Relaxed structures: CaPd2As2

Films of CaPd2As2 with (100) faces were cut to different thicknesses. Each has the bulk's composition, and bare surfaces. Indices refer to the conventional cell of the ordered crystal (I4/mmm). The in-plane lattice was held at the bulk's, and all atoms relaxed.

The (100) surface of CaPd2As2 (I4/mmm), 4.3 Å film, relaxed in r2SCAN (VASP):
10
Lattice="10.247 0 0 0 4.3019 0 0 0 15.1433" pbc="T T F"
As 1.352 2.151 6.292
As 8.895 2.151 6.292
Pd 2.409 0 6.746
Pd 7.838 0 6.746
Ca 5.123 2.151 6.877
Ca 0 0 8.267
Pd 2.714 2.151 8.397
Pd 7.533 2.151 8.397
As 3.772 0 8.851
As 6.475 0 8.851

The (100) surface of CaPd2As2 (I4/mmm), 6.4 Å film, relaxed in r2SCAN (VASP):
15
Lattice="10.247 0 0 0 4.3019 0 0 0 17.2867" pbc="T T F"
As 1.217 2.151 6.289
As 9.03 2.151 6.289
Pd 2.295 0 6.719
Pd 7.952 0 6.719
Ca 5.123 2.151 6.795
Ca 0 0 8.643
As 3.817 0 8.643
As 6.43 0 8.643
Pd 2.478 2.151 8.643
Pd 7.769 2.151 8.643
Ca 5.123 2.151 10.491
Pd 2.295 0 10.568
Pd 7.952 0 10.568
As 1.217 2.151 10.998
As 9.03 2.151 10.998

The (100) surface of CaPd2As2 (I4/mmm), 8.6 Å film, relaxed in r2SCAN (VASP):
20
Lattice="10.247 0 0 0 4.3019 0 0 0 19.43" pbc="T T F"
As 1.238 2.151 6.25
As 9.009 2.151 6.25
Pd 2.284 0 6.714
Pd 7.963 0 6.714
Ca 5.123 2.151 6.834
Pd 2.548 2.151 8.473
Pd 7.699 2.151 8.473
Ca 0 0 8.637
As 3.833 0 8.674
As 6.414 0 8.674
As 1.29 2.151 10.756
Ca 5.123 2.151 10.793
As 8.957 2.151 10.756
Pd 2.575 0 10.957
Pd 7.671 0 10.957
Ca 0 0 12.596
Pd 2.839 2.151 12.716
Pd 7.408 2.151 12.716
As 3.886 0 13.18
As 6.361 0 13.18
